Relaxed structures from a DFT study of interstitial Ti in HfZrO4 (Cmmm)

They can include metastable forms and reference structures, such as a clean host or a free molecule. Learned potentials proposed many of the starting structures, and made any amorphous part.

A periodic cell (Hf12O48TiZr12, charge +2), relaxed in HSE06:
73
Lattice="6.855 -6.8707 0 -6.855 -6.8707 0 0 0 -9.7154" pbc="T T T"
Hf 0.004 -13.727 -9.709
O -2.143 -6.821 -9.704
Hf -0.112 -6.732 -9.691
Hf -3.346 -3.588 -9.69
O -1.315 -3.5 -9.703
Hf 3.391 -3.464 -9.709
O -1.367 -10.351 -9.643
O 4.762 -6.839 -9.642
O 0.066 -12.361 -8.125
Zr 0.042 -10.247 -8.105
O -3.433 -9.025 -8.09
O 3.447 -9.03 -8.139
O -0.051 -8.16 -8.139
Zr -3.489 -6.941 -8.091
Zr 3.356 -6.944 -8.102
O 0.027 -5.509 -8.081
O -3.488 -4.811 -8.08
O 3.332 -4.83 -8.126
Zr 0.03 -3.379 -8.088
O -0.027 -1.295 -8.09
Hf -0.052 -13.672 -6.49
O -1.295 -10.317 -6.49
O 1.349 -10.232 -6.489
O 2.045 -6.959 -6.49
O -4.808 -6.908 -6.489
O -2.137 -6.887 -6.49
Hf -0.052 -6.881 -6.49
O 4.692 -6.873 -6.489
Hf 3.447 -3.52 -6.49
Hf -3.408 -3.438 -6.489
O -1.324 -3.434 -6.489
O 1.35 -3.412 -6.49
O 0.064 -12.361 -4.854
Zr 0.041 -10.247 -4.874
O -3.432 -9.026 -4.889
Zr -3.489 -6.941 -4.888
Zr 3.354 -6.943 -4.876
O 0.028 -5.51 -4.898
O -3.486 -4.812 -4.899
O 3.33 -4.829 -4.853
Zr 0.03 -3.379 -4.891
O -0.025 -1.295 -4.889
O 3.446 -9.03 -4.84
O -0.052 -8.16 -4.84
Hf 0.003 -13.727 -3.27
O -1.367 -10.352 -3.336
O -2.143 -6.82 -3.275
O 4.762 -6.84 -3.337
Hf -0.112 -6.732 -3.287
Hf -3.346 -3.589 -3.289
O -1.315 -3.499 -3.276
Hf 3.391 -3.464 -3.269
O -4.784 -6.928 -3.237
O 1.324 -3.391 -3.238
O 1.374 -10.082 -3.104
O 2.024 -7.108 -3.106
O -0.054 -12.41 -1.632
Zr -0.246 -10.356 -1.631
O -3.368 -9.015 -1.632
O 3.616 -9.043 -1.632
Ti 1.696 -8.595 -1.632
O -0.223 -8.148 -1.631
Zr -3.453 -6.934 -1.632
Zr 3.642 -6.834 -1.632
O 0.006 -5.495 -1.631
O -3.465 -4.825 -1.632
O 3.45 -4.78 -1.631
Zr -0.006 -3.386 -1.631
O -0.092 -1.305 -1.632
O 1.373 -10.084 -0.159
O 2.024 -7.109 -0.158
O -4.784 -6.928 -0.026
O 1.324 -3.391 -0.025

A periodic cell (Hf12O48TiZr12, charge +1, net moment 1 μB), relaxed in HSE06:
73
Lattice="6.855 -6.8707 0 -6.855 -6.8707 0 0 0 -9.7154" pbc="T T T"
Hf -6.838 -6.869 -9.714
O -2.137 -6.807 -9.691
Hf -0.08 -6.8 -9.708
Hf -3.38 -3.52 -9.71
O -1.322 -3.514 -9.69
Hf 3.379 -3.451 -9.712
O -1.388 -10.358 -9.622
O 4.784 -6.83 -9.623
O 0.074 -12.382 -8.12
Zr 0.045 -10.274 -8.11
O -3.443 -9.005 -8.092
O 3.435 -9.009 -8.128
O -0.039 -8.182 -8.127
Zr -3.484 -6.907 -8.093
Zr 3.353 -6.918 -8.109
O 0.028 -5.53 -8.091
O -3.489 -4.79 -8.091
O 3.324 -4.809 -8.121
Zr 0.024 -3.412 -8.093
O -0.018 -1.314 -8.093
O -1.304 -10.33 -6.489
O 1.346 -10.251 -6.489
O -4.805 -6.898 -6.489
O -2.131 -6.875 -6.49
Hf -0.046 -6.879 -6.49
O 2.049 -6.94 -6.49
O 4.7 -6.861 -6.489
Hf 6.803 -6.831 -6.489
Hf 3.447 -3.49 -6.491
Hf -3.414 -3.441 -6.489
O -1.33 -3.445 -6.489
O 1.346 -3.422 -6.49
O 0.072 -12.382 -4.858
Zr 0.043 -10.273 -4.869
O -3.441 -9.006 -4.886
O 3.434 -9.009 -4.852
O -0.04 -8.181 -4.852
Zr -3.483 -6.908 -4.885
Zr 3.351 -6.917 -4.87
O 0.03 -5.531 -4.888
O -3.488 -4.79 -4.888
O 3.322 -4.808 -4.859
Zr 0.025 -3.413 -4.887
O -0.016 -1.315 -4.886
O -1.388 -10.361 -3.356
O 4.783 -6.832 -3.357
Hf -6.838 -6.87 -3.267
O -2.137 -6.807 -3.288
Hf -0.079 -6.8 -3.268
Hf -3.38 -3.52 -3.271
O -1.322 -3.512 -3.288
Hf 3.378 -3.451 -3.265
O -4.772 -6.923 -3.229
O 1.312 -3.398 -3.229
O 1.336 -10.125 -3.113
O 2.06 -7.063 -3.115
O -0.068 -12.426 -1.632
Zr -0.278 -10.345 -1.631
O -3.37 -9 -1.632
O 3.717 -9.029 -1.631
Ti 1.698 -8.595 -1.631
O -0.32 -8.162 -1.632
Zr -3.413 -6.904 -1.631
Zr 3.674 -6.846 -1.633
O 0.012 -5.519 -1.631
O -3.471 -4.801 -1.633
O 3.464 -4.765 -1.631
Zr -0.047 -3.416 -1.632
O -0.09 -1.32 -1.631
O 1.336 -10.127 -0.149
O 2.06 -7.066 -0.15
O -4.772 -6.922 -0.035
O 1.312 -3.397 -0.034

A periodic cell (Hf12O48TiZr12), relaxed in HSE06:
73
Lattice="6.855 -6.8707 0 -6.855 -6.8707 0 0 0 -9.7154" pbc="T T T"
Hf -3.412 -10.288 -9.699
O 1.339 -10.314 -9.693
Hf 3.416 -10.268 -9.703
O -1.329 -10.243 -9.698
O -4.766 -6.874 -9.685
Hf 0.008 -6.905 -9.704
O 2.084 -6.857 -9.694
O 4.753 -6.934 -9.698
Hf 6.834 -6.886 -9.698
O 1.334 -3.432 -9.686
O -0.032 -12.42 -8.087
Zr -0.021 -10.318 -8.087
O -3.438 -8.96 -8.087
O 3.393 -8.964 -8.086
O 0.03 -8.21 -8.088
Zr -3.408 -6.863 -8.087
Zr 3.444 -6.856 -8.085
O -0.045 -5.564 -8.086
O 3.455 -4.754 -8.086
O -3.387 -4.74 -8.087
Zr -0.024 -3.441 -8.085
O 0.007 -1.344 -8.086
Hf -3.412 -10.289 -6.475
O 1.339 -10.317 -6.479
Hf 3.414 -10.27 -6.47
O -1.33 -10.24 -6.475
O -2.084 -6.967 -6.452
O -4.766 -6.872 -6.487
Hf 0.007 -6.906 -6.47
O 2.084 -6.861 -6.479
O 4.753 -6.931 -6.475
Hf 6.835 -6.886 -6.474
O 1.334 -3.43 -6.487
O -1.348 -3.338 -6.452
O -0.058 -5.476 -4.959
O -3.371 -4.828 -4.958
O -0.076 -12.429 -4.89
Zr -3.462 -6.93 -4.864
O 3.497 -4.746 -4.889
Zr 0.03 -3.374 -4.864
Zr 0.025 -10.321 -4.843
O -3.463 -8.993 -4.82
Zr 3.396 -6.857 -4.841
O 0.03 -1.311 -4.821
O 3.262 -9.027 -4.699
O 0.163 -8.146 -4.699
Hf -0.031 -13.669 -3.228
O 1.35 -10.687 -3.231
O -1.316 -10.264 -3.229
Ti 1.711 -8.587 -3.228
O 4.739 -6.91 -3.228
O -4.776 -6.812 -3.229
O -2.13 -6.801 -3.229
Hf -0.071 -6.563 -3.229
O 2.073 -6.487 -3.229
Hf -3.361 -3.741 -3.229
O -1.302 -3.503 -3.229
O 1.344 -3.492 -3.229
Hf 3.454 -3.506 -3.23
O 3.26 -9.028 -1.758
O 0.161 -8.146 -1.758
O -0.072 -12.428 -1.568
Zr 0.029 -10.318 -1.617
O -3.463 -8.992 -1.637
Zr -3.463 -6.929 -1.594
Zr 3.397 -6.854 -1.614
O 3.497 -4.746 -1.568
Zr 0.031 -3.374 -1.594
O 0.031 -1.311 -1.637
O -0.06 -5.476 -1.5
O -3.375 -4.828 -1.498
O -2.085 -6.965 -0.005
O -1.347 -3.337 -0.005

A periodic cell (Hf12O48TiZr12, charge -1, net moment 1 μB), relaxed in HSE06:
73
Lattice="6.855 -6.8707 0 -6.855 -6.8707 0 0 0 -9.7154" pbc="T T T"
Hf -3.391 -10.304 -9.706
O 1.351 -10.307 -9.681
Hf 3.424 -10.285 -9.703
O -1.324 -10.233 -9.7
O -4.776 -6.881 -9.686
Hf 0 -6.887 -9.703
O 2.072 -6.864 -9.681
O 4.748 -6.944 -9.7
Hf 6.814 -6.869 -9.704
O 1.344 -3.426 -9.687
O -0.042 -12.411 -8.087
Zr -0.019 -10.305 -8.088
O -3.441 -8.972 -8.087
O 3.41 -8.978 -8.085
O 0.013 -8.196 -8.088
Zr -3.421 -6.879 -8.087
Zr 3.442 -6.869 -8.085
O -0.051 -5.54 -8.086
O -3.381 -4.763 -8.087
O 3.465 -4.763 -8.086
Zr -0.011 -3.425 -8.086
O 0.009 -1.332 -8.086
Hf -3.391 -10.305 -6.469
O 1.351 -10.31 -6.492
Hf 3.423 -10.287 -6.47
O -1.325 -10.23 -6.473
O -2.097 -6.969 -6.455
O -4.777 -6.878 -6.486
Hf -0.001 -6.889 -6.47
O 2.072 -6.867 -6.492
O 4.747 -6.941 -6.473
Hf 6.814 -6.87 -6.467
O 1.345 -3.423 -6.487
O -1.334 -3.336 -6.456
O -0.072 -5.461 -4.956
O -3.357 -4.843 -4.955
O -0.058 -12.415 -4.894
Zr -3.476 -6.941 -4.865
O 3.478 -4.76 -4.893
Zr 0.044 -3.363 -4.865
Zr 0.057 -10.278 -4.819
O -3.458 -9.003 -4.818
Zr 3.362 -6.901 -4.815
O 0.025 -1.301 -4.818
O 3.293 -9.059 -4.735
O 0.133 -8.116 -4.735
Hf -0.041 -13.637 -3.228
O 1.399 -10.702 -3.231
O -1.324 -10.299 -3.23
Ti 1.711 -8.588 -3.229
O 4.747 -6.876 -3.228
O -4.782 -6.821 -3.229
O -2.148 -6.814 -3.229
Hf -0.095 -6.569 -3.229
O 2.025 -6.473 -3.226
Hf -3.337 -3.734 -3.229
O -1.283 -3.489 -3.229
O 1.35 -3.482 -3.228
Hf 3.464 -3.537 -3.23
O 3.29 -9.058 -1.723
O 0.13 -8.115 -1.722
O -0.055 -12.415 -1.565
Zr 0.062 -10.273 -1.643
O -3.458 -9.003 -1.639
Zr -3.476 -6.941 -1.593
Zr 3.366 -6.896 -1.638
O 3.481 -4.759 -1.564
Zr 0.044 -3.362 -1.593
O 0.026 -1.3 -1.639
O -0.075 -5.461 -1.502
O -3.36 -4.842 -1.502
O -2.098 -6.967 -0.002
O -1.334 -3.334 -0.002

A periodic cell (Hf12O48TiZr12, charge -2), relaxed in HSE06:
73
Lattice="6.855 -6.8707 0 -6.855 -6.8707 0 0 0 -9.7154" pbc="T T T"
O 1.354 -10.337 -9.679
O 4.778 -6.979 -9.698
O -4.761 -6.901 -9.697
O 2.066 -6.875 -9.67
Hf 6.806 -6.875 -9.712
Hf -3.411 -3.457 -9.704
O 1.356 -3.441 -9.7
O -0.034 -12.416 -8.097
Zr -0.015 -10.309 -8.098
O -3.426 -9.001 -8.097
O 3.42 -9.016 -8.096
O 0.004 -8.208 -8.099
Zr -3.407 -6.917 -8.097
Zr 3.448 -6.898 -8.096
O -0.047 -5.54 -8.096
O -3.374 -4.808 -8.097
O 3.484 -4.781 -8.096
Zr 0.004 -3.429 -8.096
O 0.047 -1.347 -8.096
Hf -3.382 -10.335 -6.471
O -1.312 -10.253 -6.476
O 1.354 -10.338 -6.514
O -2.083 -6.979 -6.467
O 4.778 -6.975 -6.497
O -4.761 -6.897 -6.495
Hf 0.034 -6.886 -6.476
O 2.066 -6.882 -6.522
Hf 6.807 -6.876 -6.479
Hf -3.412 -3.459 -6.488
O 1.357 -3.44 -6.494
O -1.319 -3.344 -6.469
O -0.102 -5.453 -4.966
O 0.006 -12.409 -4.915
Zr 0.078 -10.288 -4.854
Zr -3.458 -6.945 -4.877
O -3.346 -4.847 -4.933
O 3.492 -4.756 -4.895
Zr 0.061 -3.366 -4.873
O 3.244 -9.085 -4.845
O -3.442 -9.013 -4.835
O 0.046 -1.306 -4.829
O 0.122 -8.134 -4.741
Zr 3.372 -6.949 -4.734
Hf -0.003 -13.634 -3.238
O 1.387 -10.633 -3.242
O -1.28 -10.27 -3.24
Ti 1.757 -8.52 -3.237
O -2.142 -6.862 -3.239
O -4.752 -6.824 -3.239
O 4.85 -6.719 -3.238
Hf -0.1 -6.579 -3.24
O 1.963 -6.395 -3.241
Hf -3.336 -3.645 -3.239
Hf 3.49 -3.553 -3.24
O 1.364 -3.466 -3.239
O -1.28 -3.428 -3.239
O 0.115 -8.135 -1.737
Zr 3.374 -6.947 -1.742
O 0.009 -12.41 -1.563
Zr 0.08 -10.285 -1.628
O 3.241 -9.085 -1.631
O -3.439 -9.013 -1.642
Zr -3.457 -6.945 -1.601
O 3.492 -4.756 -1.583
Zr 0.06 -3.365 -1.605
O 0.045 -1.306 -1.649
O -0.103 -5.453 -1.514
O -3.347 -4.847 -1.544
Hf -3.383 -10.335 -0.008
O -1.311 -10.256 -0.001
O -2.084 -6.975 -0.01
Hf 0.036 -6.885 -0.003
O -1.319 -3.344 -0.009

A periodic cell (Hf12O48TiZr12, charge +2, net moment 2 μB), relaxed in HSE06:
73
Lattice="6.855 -6.8707 0 -6.855 -6.8707 0 0 0 -9.7154" pbc="T T T"
Hf -6.805 -6.893 -9.7
O -2.117 -6.801 -9.688
Hf -0.075 -6.786 -9.702
Hf -3.358 -3.518 -9.703
O -1.315 -3.503 -9.688
Hf 3.374 -3.41 -9.699
O -1.378 -10.346 -9.627
O 4.801 -6.829 -9.627
O 0.085 -12.376 -8.131
Zr 0.058 -10.265 -8.109
O -3.431 -8.994 -8.083
O 3.433 -9 -8.13
O -0.01 -8.174 -8.13
Zr -3.47 -6.894 -8.092
Zr 3.366 -6.91 -8.108
O 0.058 -5.526 -8.095
O -3.491 -4.778 -8.095
O 3.34 -4.798 -8.131
Zr 0.038 -3.409 -8.091
O -0.002 -1.309 -8.084
Hf -0.036 -13.678 -6.488
O -1.284 -10.321 -6.49
O 1.354 -10.247 -6.489
O -4.789 -6.881 -6.489
O -2.116 -6.856 -6.489
Hf -0.031 -6.874 -6.49
O 2.069 -6.927 -6.49
O 4.708 -6.853 -6.489
Hf 3.46 -3.497 -6.489
Hf -3.401 -3.429 -6.49
O -1.317 -3.448 -6.49
O 1.359 -3.423 -6.49
Zr 0.057 -10.264 -4.87
O -3.429 -8.994 -4.895
Zr -3.47 -6.894 -4.887
Zr 3.366 -6.91 -4.871
O 0.058 -5.527 -4.885
O -3.49 -4.777 -4.885
Zr 0.038 -3.41 -4.889
O -0.001 -1.31 -4.895
O 0.084 -12.375 -4.847
O 3.433 -9 -4.849
O -0.01 -8.174 -4.85
O 3.338 -4.799 -4.847
O -1.379 -10.345 -3.352
O 4.801 -6.829 -3.352
Hf -6.806 -6.893 -3.281
O -2.116 -6.8 -3.291
Hf -0.074 -6.786 -3.275
Hf -3.358 -3.518 -3.276
O -1.315 -3.503 -3.291
Hf 3.373 -3.41 -3.28
O -4.754 -6.914 -3.223
O 1.321 -3.39 -3.223
O 1.33 -10.112 -3.072
O 2.094 -7.062 -3.073
O -0.099 -12.435 -1.632
Zr -0.332 -10.42 -1.632
O -3.35 -8.985 -1.632
O 3.699 -9.005 -1.632
Ti 1.712 -8.587 -1.631
O -0.275 -8.17 -1.631
Zr -3.39 -6.89 -1.632
Zr 3.755 -6.754 -1.632
O 0.012 -5.518 -1.631
O -3.444 -4.786 -1.632
O 3.521 -4.739 -1.632
Zr -0.042 -3.414 -1.631
O -0.082 -1.319 -1.632
O 1.329 -10.112 -0.191
O 2.094 -7.062 -0.19
O -4.754 -6.914 -0.041
O 1.322 -3.389 -0.04

A periodic cell (Hf12O48TiZr12, net moment 2 μB), relaxed in HSE06:
73
Lattice="6.855 -6.8707 0 -6.855 -6.8707 0 0 0 -9.7154" pbc="T T T"
Hf -3.42 -10.297 -9.698
O 1.332 -10.31 -9.704
Hf 3.412 -10.278 -9.704
O -1.335 -10.25 -9.7
O -4.764 -6.878 -9.689
Hf 0.011 -6.894 -9.704
O 2.091 -6.863 -9.705
O 4.758 -6.927 -9.7
Hf 6.841 -6.878 -9.697
O 1.332 -3.427 -9.689
O -0.025 -12.412 -8.087
Zr -0.005 -10.31 -8.085
O -3.442 -8.97 -8.087
O 3.393 -8.968 -8.086
O 0.03 -8.206 -8.088
Zr -3.407 -6.868 -8.087
Zr 3.428 -6.864 -8.087
O -0.032 -5.552 -8.087
O -3.399 -4.752 -8.087
O 3.448 -4.762 -8.086
Zr -0.025 -3.436 -8.085
O 0.01 -1.334 -8.086
Hf -3.418 -10.296 -6.476
O 1.332 -10.311 -6.468
Hf 3.411 -10.28 -6.469
O -1.335 -10.247 -6.473
O -2.085 -6.966 -6.458
O -4.764 -6.876 -6.484
Hf 0.011 -6.895 -6.47
O 2.092 -6.864 -6.468
O 4.758 -6.925 -6.473
Hf 6.843 -6.877 -6.474
O 1.333 -3.425 -6.484
O -1.347 -3.338 -6.457
O -0.07 -5.472 -4.952
O -3.359 -4.831 -4.951
O -0.057 -12.414 -4.888
Zr -3.456 -6.931 -4.867
O 3.478 -4.761 -4.889
Zr 0.025 -3.372 -4.867
Zr -0.008 -10.307 -4.837
O -3.462 -9.001 -4.821
Zr 3.433 -6.867 -4.84
O 0.029 -1.303 -4.821
O 3.28 -9.027 -4.736
O 0.142 -8.145 -4.736
Hf -0.006 -13.663 -3.228
O 1.38 -10.651 -3.228
O -1.344 -10.3 -3.228
Ti 1.71 -8.588 -3.229
O 4.766 -6.875 -3.229
O -4.768 -6.816 -3.229
O -2.136 -6.823 -3.229
Hf -0.087 -6.582 -3.23
O 2.044 -6.525 -3.23
Hf -3.345 -3.721 -3.228
O -1.296 -3.48 -3.229
O 1.336 -3.488 -3.228
Hf 3.429 -3.511 -3.229
O 3.281 -9.029 -1.722
O 0.143 -8.146 -1.722
O -0.056 -12.414 -1.569
Zr -0.009 -10.307 -1.619
O -3.461 -9.001 -1.636
Zr -3.457 -6.931 -1.591
Zr 3.431 -6.867 -1.62
O 3.48 -4.761 -1.569
Zr 0.024 -3.373 -1.591
O 0.03 -1.303 -1.636
O -0.072 -5.473 -1.507
O -3.361 -4.831 -1.506
O -2.085 -6.966 0
O -1.347 -3.337 0.001

A periodic cell (Hf12O48TiZr12, charge -2, net moment 2 μB), relaxed in HSE06:
73
Lattice="6.855 -6.8707 0 -6.855 -6.8707 0 0 0 -9.7154" pbc="T T T"
O -2.126 -6.799 -9.688
O -1.31 -3.501 -9.69
O -1.431 -10.383 -9.588
O 4.857 -6.819 -9.6
O 0.103 -12.407 -8.114
Zr 0.032 -10.302 -8.125
O -3.446 -8.962 -8.091
O 3.478 -8.971 -8.089
O -0.053 -8.207 -8.083
Zr 3.399 -6.863 -8.13
Zr -3.45 -6.848 -8.1
O 0.045 -5.546 -8.105
O -3.47 -4.757 -8.108
O 3.321 -4.766 -8.112
Zr 0.026 -3.459 -8.103
O 0.022 -1.34 -8.092
O -1.332 -10.352 -6.494
Hf -3.396 -10.313 -6.487
O 1.36 -10.275 -6.501
O -4.773 -6.87 -6.49
Hf -0.004 -6.862 -6.489
O 2.078 -6.902 -6.483
Hf 6.834 -6.859 -6.491
O -2.105 -6.836 -6.488
O 4.765 -6.826 -6.487
O -1.322 -3.469 -6.49
Hf -3.422 -3.436 -6.491
O 1.346 -3.429 -6.49
O 0.106 -12.409 -4.864
O -3.456 -8.962 -4.888
O 3.483 -8.97 -4.892
O -0.044 -8.207 -4.893
Zr -3.454 -6.852 -4.875
Zr 3.403 -6.865 -4.856
O 0.046 -5.545 -4.871
O -3.469 -4.757 -4.875
O 3.32 -4.767 -4.866
Zr 0.025 -3.461 -4.881
O 0.015 -1.339 -4.888
Zr 0.043 -10.305 -4.836
O -1.451 -10.359 -3.406
O 4.847 -6.796 -3.371
Hf 3.448 -10.272 -3.253
Hf -6.826 -6.895 -3.257
O -2.125 -6.795 -3.294
O -1.307 -3.499 -3.287
Hf 3.388 -3.409 -3.252
O 1.362 -10.105 -3.172
O 2.094 -7.08 -3.229
O -4.746 -6.883 -3.232
Hf -0.014 -6.917 -3.238
O 1.308 -3.409 -3.235
O 0.014 -12.443 -1.633
Zr -0.234 -10.351 -1.649
O 3.811 -8.98 -1.633
O -3.428 -8.946 -1.63
Ti 1.695 -8.558 -1.629
O -0.441 -8.204 -1.633
Zr -3.366 -6.838 -1.631
Zr 3.617 -6.819 -1.622
O 0.019 -5.55 -1.632
O -3.455 -4.744 -1.632
O 3.378 -4.733 -1.629
Zr -0.057 -3.465 -1.632
O -0.019 -1.349 -1.631
O 1.34 -10.115 -0.077
Hf 3.441 -10.269 -0.013
O 2.083 -7.095 -0.036
Hf -6.819 -6.892 -0.007
O -4.741 -6.883 -0.031
Hf -0.016 -6.917 -0.027
O 1.314 -3.412 -0.029
Hf 3.397 -3.407 -0.006

A periodic cell (Hf12O48TiZr12, charge -1, net moment 3 μB), relaxed in HSE06:
73
Lattice="6.855 -6.8707 0 -6.855 -6.8707 0 0 0 -9.7154" pbc="T T T"
Hf -3.409 -10.299 -9.703
O 1.336 -10.279 -9.687
Hf 3.391 -10.277 -9.705
O -1.346 -10.229 -9.702
O -4.759 -6.885 -9.684
Hf 0.031 -6.897 -9.705
O 2.087 -6.89 -9.687
O 4.768 -6.948 -9.703
Hf 6.83 -6.876 -9.702
O 1.327 -3.421 -9.684
O -0.03 -12.409 -8.087
Zr -0.016 -10.307 -8.087
O -3.453 -8.972 -8.087
O 3.411 -8.978 -8.086
O 0.012 -8.197 -8.087
Zr -3.399 -6.88 -8.088
Zr 3.439 -6.867 -8.087
O -0.036 -5.547 -8.087
O -3.396 -4.757 -8.087
O 3.453 -4.766 -8.086
Zr -0.033 -3.424 -8.088
O 0.021 -1.332 -8.086
Hf -3.407 -10.299 -6.472
O 1.336 -10.284 -6.486
Hf 3.392 -10.277 -6.468
O -1.345 -10.227 -6.469
O -2.08 -6.981 -6.456
O -4.758 -6.882 -6.489
Hf 0.032 -6.897 -6.469
O 2.087 -6.895 -6.485
O 4.769 -6.946 -6.471
Hf 6.832 -6.875 -6.47
O 1.326 -3.419 -6.489
O -1.352 -3.325 -6.456
O -0.089 -5.46 -4.967
O -3.341 -4.844 -4.967
O -0.012 -12.407 -4.904
Zr -3.457 -6.942 -4.871
O 3.433 -4.767 -4.904
Zr 0.026 -3.361 -4.871
Zr 0.003 -10.286 -4.78
O -3.474 -9.006 -4.811
Zr 3.421 -6.887 -4.782
O 0.04 -1.298 -4.811
O 3.277 -9.053 -4.708
O 0.144 -8.12 -4.708
Hf 0.012 -13.631 -3.228
O 1.442 -10.685 -3.225
O -1.41 -10.416 -3.231
Ti 1.711 -8.587 -3.229
O -4.746 -6.805 -3.228
O -2.139 -6.814 -3.229
O 4.833 -6.758 -3.227
Hf -0.097 -6.544 -3.228
O 1.981 -6.49 -3.232
Hf -3.335 -3.76 -3.229
O -1.293 -3.49 -3.228
O 1.314 -3.498 -3.228
Hf 3.411 -3.543 -3.228
Zr 0.002 -10.287 -1.675
O 3.279 -9.054 -1.75
O 0.146 -8.122 -1.75
Zr 3.42 -6.888 -1.677
O -0.011 -12.407 -1.553
O -3.471 -9.005 -1.646
Zr -3.458 -6.942 -1.586
O 3.435 -4.767 -1.554
Zr 0.025 -3.361 -1.585
O 0.042 -1.298 -1.646
O -0.091 -5.46 -1.491
O -3.343 -4.844 -1.491
O -2.079 -6.979 -0.002
O -1.353 -3.323 -0.002

A periodic cell (Hf12O48TiZr12, charge +4), relaxed in DD-RSH-CAM:
73
Lattice="6.855 -6.8707 0 -6.855 -6.8707 0 0 0 -9.7154" pbc="T T T"
Hf -3.484 -10.24 -9.668
Hf -6.791 -6.913 -9.667
O -2.11 -6.818 -9.696
Hf -0.101 -6.718 -9.667
Hf -3.32 -3.564 -9.666
O -1.311 -3.463 -9.696
O -1.361 -10.305 -9.628
O 4.797 -6.847 -9.625
O 0.085 -12.345 -8.142
Zr 0.038 -10.223 -8.078
O -3.423 -8.998 -8.052
O 3.429 -9.01 -8.122
O 0.005 -8.141 -8.123
Zr -3.449 -6.909 -8.064
Zr 3.395 -6.929 -8.078
O 0.072 -5.5 -8.086
O -3.493 -4.781 -8.086
O 3.35 -4.806 -8.142
Zr 0.027 -3.373 -8.064
O 0.003 -1.283 -8.052
Hf -0.002 -13.622 -6.48
O -1.277 -10.299 -6.481
O 1.342 -10.228 -6.478
O -4.772 -6.863 -6.479
Hf -0.012 -6.855 -6.478
O 2.092 -6.924 -6.478
O 4.712 -6.853 -6.481
O -2.102 -6.848 -6.479
Hf 3.433 -3.529 -6.48
Hf -3.409 -3.425 -6.478
O -1.319 -3.433 -6.479
O 1.351 -3.418 -6.479
Zr 0.025 -10.223 -4.888
O -3.422 -8.999 -4.905
Zr -3.452 -6.911 -4.894
Zr 3.407 -6.928 -4.887
O 0.072 -5.498 -4.872
O -3.491 -4.783 -4.872
Zr 0.03 -3.371 -4.894
O 0.002 -1.282 -4.906
O 0.082 -12.345 -4.816
O 3.432 -9.011 -4.833
O 0.002 -8.141 -4.833
O 3.352 -4.807 -4.816
O -1.359 -10.304 -3.327
Hf -3.483 -10.242 -3.289
Hf -6.792 -6.912 -3.291
O -2.112 -6.816 -3.261
O 4.795 -6.847 -3.329
Hf -0.107 -6.714 -3.292
Hf -3.314 -3.568 -3.293
O -1.308 -3.465 -3.262
O -4.744 -6.903 -3.228
O 1.323 -3.377 -3.228
O 1.352 -9.992 -2.97
O 2.084 -7.16 -2.971
O -0.115 -12.456 -1.621
Zr -0.366 -10.503 -1.618
O -3.368 -8.973 -1.621
O 3.537 -8.977 -1.62
Ti 1.718 -8.574 -1.636
O -0.101 -8.171 -1.62
Zr -3.425 -6.894 -1.62
Zr 3.809 -6.65 -1.618
O 0 -5.503 -1.621
O -3.421 -4.777 -1.621
O 3.546 -4.697 -1.621
Zr 0.006 -3.386 -1.62
O -0.056 -1.308 -1.621
O 1.348 -9.996 -0.269
O 2.09 -7.154 -0.268
O -4.743 -6.904 -0.015
O 1.322 -3.376 -0.014

A periodic cell (Hf12O48TiZr12, charge +3, net moment 1 μB), relaxed in DD-RSH-CAM:
73
Lattice="6.855 -6.8707 0 -6.855 -6.8707 0 0 0 -9.7154" pbc="T T T"
Hf -3.465 -10.259 -9.676
Hf -6.81 -6.892 -9.676
O -2.121 -6.812 -9.691
Hf -0.099 -6.72 -9.674
Hf -3.322 -3.56 -9.674
O -1.299 -3.469 -9.691
O -1.349 -10.317 -9.64
O 4.784 -6.836 -9.64
O 0.074 -12.353 -8.128
Zr 0.052 -10.231 -8.088
O -3.418 -8.996 -8.064
O 3.444 -9.007 -8.123
O -0.009 -8.145 -8.123
Zr -3.461 -6.906 -8.068
Zr 3.383 -6.921 -8.087
O 0.054 -5.499 -8.078
O -3.475 -4.782 -8.078
O 3.361 -4.798 -8.128
Zr 0.04 -3.375 -8.068
O -0.003 -1.285 -8.064
Hf -0.021 -13.641 -6.479
O -1.272 -10.297 -6.479
O 1.353 -10.229 -6.479
O -4.781 -6.871 -6.479
O -2.111 -6.855 -6.479
Hf -0.022 -6.863 -6.479
O 2.081 -6.923 -6.479
O 4.707 -6.855 -6.479
Hf 3.455 -3.51 -6.479
Hf -3.399 -3.418 -6.479
O -1.31 -3.426 -6.479
O 1.361 -3.41 -6.479
Zr 0.049 -10.231 -4.872
O -3.417 -8.996 -4.893
Zr -3.461 -6.907 -4.89
Zr 3.384 -6.921 -4.871
O 0.054 -5.499 -4.88
O -3.474 -4.782 -4.88
Zr 0.04 -3.374 -4.89
O -0.003 -1.285 -4.894
O 0.073 -12.353 -4.83
O 3.445 -9.006 -4.835
O -0.01 -8.145 -4.835
O 3.361 -4.798 -4.829
Hf -3.465 -10.26 -3.281
O -1.349 -10.316 -3.317
Hf -6.81 -6.892 -3.282
O -2.121 -6.812 -3.266
O 4.784 -6.835 -3.317
Hf -0.099 -6.72 -3.284
Hf -3.322 -3.561 -3.284
O -1.299 -3.469 -3.266
O -4.753 -6.899 -3.228
O 1.333 -3.382 -3.228
O 1.359 -10.064 -3.04
O 2.075 -7.088 -3.04
O -0.084 -12.441 -1.621
Zr -0.294 -10.462 -1.621
O -3.371 -8.977 -1.621
O 3.578 -9.011 -1.621
Ti 1.717 -8.576 -1.623
O -0.143 -8.141 -1.621
Zr -3.427 -6.898 -1.621
Zr 3.729 -6.69 -1.621
O -0.007 -5.49 -1.621
O -3.414 -4.791 -1.621
O 3.518 -4.711 -1.621
Zr 0.007 -3.383 -1.621
O -0.049 -1.304 -1.621
O 1.359 -10.064 -0.202
O 2.077 -7.087 -0.202
O -4.753 -6.899 -0.015
O 1.333 -3.382 -0.014
